Relaxed structures: Ge3Si3C2

One point defect at a time was put into Ge3Si3C2: C vacancy (next to 3 Ge and 1 Si); Si vacancy (site 1 of 3); Si-on-Ge antisite (next to 1 Ge and 3 Si). The perfect cell has 32 atoms. Its lattice was held, and the atoms relaxed.

Ge3Si3C2 (P3m1), relaxed in r2SCAN (VASP):
{"group": "P3m1", "cell": {"a": 3.544, "c": 11.852}, "sites": [["C", "1a", 0, 0, 0.0767], ["C", "1b", "1/3", "2/3", 0.6731], ["Ge", "1a", 0, 0, 0.4155], ["Ge", "1a", 0, 0, 0.6209], ["Ge", "1c", "2/3", "1/3", 0.1296], ["Si", "1a", 0, 0, 0.9169], ["Si", "1b", "1/3", "2/3", 0.8346], ["Si", "1c", "2/3", "1/3", 0.3327]]}

Ge3Si3C2 (P3m1), relaxed in PBE (GPAW):
{"group": "P3m1", "cell": {"a": 3.572, "c": 11.98}, "sites": [["C", "1a", 0, 0, 0.076], ["C", "1b", "1/3", "2/3", 0.6741], ["Ge", "1a", 0, 0, 0.4165], ["Ge", "1a", 0, 0, 0.6229], ["Ge", "1c", "2/3", "1/3", 0.1279], ["Si", "1a", 0, 0, 0.9169], ["Si", "1b", "1/3", "2/3", 0.8347], ["Si", "1c", "2/3", "1/3", 0.331]]}

A neutral C vacancy (next to 3 Ge and 1 Si) in Ge3Si3C2 (P3m1), 32-atom cell, relaxed in r2SCAN (VASP):
{"group": "P3m1", "cell": {"a": 7.088, "c": 11.852}, "sites": [["C", "1b", "1/3", "2/3", 0.9198], ["C", "3d", 0.0001, 0.5001, 0.3231], ["C", "3d", 0.3236, 0.1618, 0.9284], ["Ge", "1b", "1/3", "2/3", 0.3782], ["Ge", "1b", "1/3", "2/3", 0.5852], ["Ge", "1c", "2/3", "1/3", 0.8767], ["Ge", "3d", 0.165, 0.3301, 0.8692], ["Ge", "3d", 0.3355, 0.1678, 0.577], ["Ge", "3d", 0.3402, 0.1701, 0.3666], ["Si", "1a", 0, 0, 0.2245], ["Si", "1b", "1/3", "2/3", 0.0792], ["Si", "1c", "2/3", "1/3", 0.6674], ["Si", "3d", 0.0016, 0.5008, 0.1634], ["Si", "3d", 0.1642, 0.3284, 0.6642], ["Si", "3d", 0.3127, 0.1563, 0.0891]]}

A neutral C vacancy (next to 3 Ge and 1 Si) in Ge3Si3C2 (P3m1), 32-atom cell, relaxed in PBE (GPAW):
{"group": "P3m1", "cell": {"a": 7.144, "c": 11.98}, "sites": [["C", "1b", "1/3", "2/3", 0.9207], ["C", "3d", 0.0004, 0.5002, 0.322], ["C", "3d", 0.3239, 0.1619, 0.9294], ["Ge", "1b", "1/3", "2/3", 0.3758], ["Ge", "1b", "1/3", "2/3", 0.5841], ["Ge", "1c", "2/3", "1/3", 0.8793], ["Ge", "3d", 0.1651, 0.3301, 0.8714], ["Ge", "3d", 0.3366, 0.1683, 0.5756], ["Ge", "3d", 0.3389, 0.1695, 0.364], ["Si", "1a", 0, 0, 0.2212], ["Si", "1b", "1/3", "2/3", 0.0796], ["Si", "1c", "2/3", "1/3", 0.6707], ["Si", "3d", 0.001, 0.5005, 0.1629], ["Si", "3d", 0.1637, 0.3274, 0.6663], ["Si", "3d", 0.3113, 0.1557, 0.0892]]}

A neutral Si vacancy (site 1 of 3) in Ge3Si3C2 (P3m1), 32-atom cell, relaxed in r2SCAN (VASP):
{"group": "P3m1", "cell": {"a": 7.088, "c": 11.852}, "sites": [["C", "1a", 0, 0, 0.9146], ["C", "1c", "2/3", "1/3", 0.3246], ["C", "3d", 0.0025, 0.5012, 0.9252], ["C", "3d", 0.1654, 0.3308, 0.3241], ["Ge", "1a", 0, 0, 0.3826], ["Ge", "1a", 0, 0, 0.5883], ["Ge", "1b", "1/3", "2/3", 0.8728], ["Ge", "3d", 0.0002, 0.5001, 0.3754], ["Ge", "3d", 0.3237, 0.1618, 0.8757], ["Ge", "3d", 0.5006, 0.0011, 0.5814], ["Si", "1b", "1/3", "2/3", 0.6682], ["Si", "1c", "2/3", "1/3", 0.1629], ["Si", "3d", 0.0035, 0.5018, 0.0845], ["Si", "3d", 0.1476, 0.2951, 0.1635], ["Si", "3d", 0.3375, 0.1688, 0.6712]]}

A neutral Si vacancy (site 1 of 3) in Ge3Si3C2 (P3m1), 32-atom cell, relaxed in PBE (GPAW):
{"group": "P3m1", "cell": {"a": 7.144, "c": 11.98}, "sites": [["C", "1a", 0, 0, 0.92], ["C", "1c", "2/3", "1/3", 0.323], ["C", "3d", 0.0024, 0.5012, 0.9264], ["C", "3d", 0.1645, 0.3291, 0.3223], ["Ge", "1a", 0, 0, 0.3828], ["Ge", "1a", 0, 0, 0.5894], ["Ge", "1b", "1/3", "2/3", 0.8732], ["Ge", "3d", 0.0006, 0.5003, 0.373], ["Ge", "3d", 0.3234, 0.1617, 0.8774], ["Ge", "3d", 0.5006, 0.0013, 0.5801], ["Si", "1b", "1/3", "2/3", 0.6683], ["Si", "1c", "2/3", "1/3", 0.1625], ["Si", "3d", 0.0074, 0.5037, 0.085], ["Si", "3d", 0.1406, 0.2811, 0.1626], ["Si", "3d", 0.3388, 0.1694, 0.6724]]}

A neutral Si-on-Ge antisite (next to 1 Ge and 3 Si) in Ge3Si3C2 (P3m1), 32-atom cell, relaxed in r2SCAN (VASP):
{"group": "P3m1", "cell": {"a": 7.088, "c": 11.852}, "sites": [["C", "1a", 0, 0, 0.9235], ["C", "1c", "2/3", "1/3", 0.3268], ["C", "3d", 0.0002, 0.5001, 0.923], ["C", "3d", 0.1665, 0.3331, 0.3273], ["Ge", "1a", 0, 0, 0.3817], ["Ge", "1b", "1/3", "2/3", 0.8699], ["Ge", "3d", 0.0001, 0.5001, 0.3793], ["Ge", "3d", 0.3327, 0.1664, 0.8699], ["Ge", "3d", 0.5002, 0.0003, 0.5846], ["Si", "1a", 0, 0, 0.0832], ["Si", "1a", 0, 0, 0.5856], ["Si", "1b", "1/3", "2/3", 0.6668], ["Si", "1c", "2/3", "1/3", 0.1653], ["Si", "3d", 0.0001, 0.5001, 0.083], ["Si", "3d", 0.1666, 0.3331, 0.1657], ["Si", "3d", 0.3294, 0.1647, 0.6662]]}

A neutral Si-on-Ge antisite (next to 1 Ge and 3 Si) in Ge3Si3C2 (P3m1), 32-atom cell, relaxed in PBE (GPAW):
{"group": "P3m1", "cell": {"a": 7.144, "c": 11.98}, "sites": [["C", "1a", 0, 0, 0.9242], ["C", "1c", "2/3", "1/3", 0.3259], ["C", "3d", 0.0002, 0.5001, 0.9236], ["C", "3d", 0.1665, 0.3329, 0.3265], ["Ge", "1a", 0, 0, 0.3802], ["Ge", "1b", "1/3", "2/3", 0.8714], ["Ge", "3d", 0.0001, 0.5, 0.3775], ["Ge", "3d", 0.3325, 0.1662, 0.8714], ["Ge", "3d", 0.5003, 0.0006, 0.5838], ["Si", "1a", 0, 0, 0.0831], ["Si", "1a", 0, 0, 0.5849], ["Si", "1b", "1/3", "2/3", 0.6683], ["Si", "1c", "2/3", "1/3", 0.1653], ["Si", "3d", 0.0002, 0.5001, 0.0829], ["Si", "3d", 0.1665, 0.3331, 0.1658], ["Si", "3d", 0.3281, 0.164, 0.6674]]}
